Relaxed structures: MnFe3

A uniaxial stress strained MnFe3 along [0001]. Positive strain is tensile. Indices refer to the conventional cell of the ordered crystal (R-3m). On the cubic axes of the simpler crystal in which Mn and Fe aren't told apart, [0001] is of the type <111>. The atoms and the rest of the lattice relaxed, so that the only stress is the imposed one.

MnFe3 (R-3m), -1.2% uniaxial strain along [0001], spin-polarized, relaxed in PBEsol (VASP):
{"group": "R-3m", "cell": {"a": 7.909, "c": 2.361}, "sites": [["Fe", "9e", 0, 0.5, 0], ["Mn", "3a", 0, 0, 0]]}

MnFe3 (R-3m), +1.2% uniaxial strain along [0001], spin-polarized, relaxed in PBEsol (VASP):
{"group": "R-3m", "cell": {"a": 7.862, "c": 2.418}, "sites": [["Fe", "9e", 0, 0.5, 0], ["Mn", "3a", 0, 0, 0]]}

MnFe3 (R-3m), +2.4% uniaxial strain along [0001], spin-polarized, relaxed in PBEsol (VASP):
{"group": "R-3m", "cell": {"a": 7.838, "c": 2.447}, "sites": [["Fe", "9e", 0, 0.5, 0], ["Mn", "3a", 0, 0, 0]]}

MnFe3 (R-3m), +2.4% uniaxial strain along [0001], other dimensions held, spin-polarized, relaxed in PBEsol (VASP):
{"group": "R-3m", "cell": {"a": 7.885, "c": 2.447}, "sites": [["Fe", "9e", 0, 0.5, 0], ["Mn", "3a", 0, 0, 0]]}
